Magnetic moments of Eu2Cu9Mn3P7 (Pm)

The starting structure is that of Ce2Cu9Mn3As7 (P-6), with Ce replaced by Eu, and As replaced by P.

VASP relaxed the atoms and the lattice in PBE+U, with PBE PAW potentials (P, Mn_pv, Cu, Eu), a 520 eV cutoff, Gaussian smearing of 0.1 eV, U = 6 eV on Eu f and 3×3×7 k-points along the computed cell's own vectors. The spins are collinear and spin–orbit coupling is left out, so no moment has an orbital part. An atom's moment is the part within a sphere round it, so the atoms' moments needn't add up to the cell's. In a test, such moments on V to Ni lay typically 0.2 to 0.4 μB from measured ordered moments. In a test, a search of spin orders like the one below ended with antiparallel spins for three in four known antiferromagnets, and with parallel ones for seven in eight ferromagnets.

Computing times, on virtual CPUs of a shared server
Method | k-points | Work | Runs | Total CPU time
PBE+U (VASP) | 3×3×7 | 1 cell of 21 atoms, relaxed | 10 | 27 h
A total includes any relaxation, mostly from another method's geometry, and further runs for band edges, spin states, other properties or references, whose cells and meshes can differ.

The relaxed crystal lies within 0.1 Å of the higher symmetry P-6. In a test of crystals so near a higher symmetry, about one in twenty had stopped over 1 meV per atom short of its minimum. The PBE+U formation energy is against the pure elements, each relaxed by the same method, and has no fitted corrections. In a test on known compounds, such values lay typically 0.05 eV per atom from measured enthalpies, and over 0.18 in one case of ten. It doesn't show whether the crystal is stable against other compounds.

The crystal is monoclinic, Pm (No. 6), with a = 9.573 Å, b = 3.849 Å, c = 9.579 Å, β = 120.0°. These and the sites are of the conventional cell, and the computed one has 21 atoms.

Element | Site | Position | Spin moment in PBE+U (μB)
P | 1a | 0.9256, 0, 0.5508 | −0.01
P | 1a | 0.4494, 0, 0.3756 | −0.01
P | 1a | 0.6263, 0, 0.0745 | 0.00
P | 1b | 0.2225, 1/2, 0.9617 | −0.04
P | 1b | 0.0384, 1/2, 0.2613 | −0.02
P | 1b | 0.7377, 1/2, 0.7773 | 0.02
P | 1a | 0.3325, 0, 0.6659 | 0.00
Mn | 1b | 0.1195, 1/2, 0.5486 | −3.52
Mn | 1b | 0.4572, 1/2, 0.5722 | −3.47
Mn | 1b | 0.4253, 1/2, 0.8779 | 3.50
Cu | 1a | 0.9063, 0, 0.2940 | −0.02
Cu | 1a | 0.7086, 0, 0.6125 | −0.02
Cu | 1a | 0.3883, 0, 0.0946 | 0.01
Cu | 1a | 0.1767, 0, 0.7894 | −0.02
Cu | 1a | 0.2108, 0, 0.3883 | −0.03
Cu | 1a | 0.6104, 0, 0.8217 | 0.00
Cu | 1b | 0.9528, 1/2, 0.7135 | −0.01
Cu | 1b | 0.2867, 1/2, 0.2403 | −0.02
Cu | 1b | 0.7593, 1/2, 0.0467 | 0.00
Eu | 1a | 0.9991, 0, 0.0005 | 6.68
Eu | 1b | 0.6666, 1/2, 0.3327 | 6.68

Net spin moment of the 21-atom cell: PBE+U gives 10.24 μB
Formation energy: PBE+U gives −0.402 eV/atom
Volume: PBE+U gives 14.56 Å³ per atom

In PBE+U the state given has antiparallel spins that don't cancel, and no gap or one of under 0.1 eV. Its spins started with sizes of 4 μB on Mn and 7 μB on Eu. The crystal was first relaxed from a start with the spin of Eu opposed to those of the 3d metals, and two other patterns of signs were then tried at that geometry. The lower lay 61 meV per atom of Eu or Mn below the first state, so it was relaxed in its turn and is the one given. The first had antiparallel spins that don't cancel, with a net moment of 2.23 μB for this cell. An order that wasn't tried may lie lower. The relaxation kept the symmetry of the atoms and their starting spins. Any distortions of under 0.02 Å were then averaged out. The crystal started in the space group P-6 and ended in Pm. That change may belong to this one state at 0 K, and need not be seen in a sample.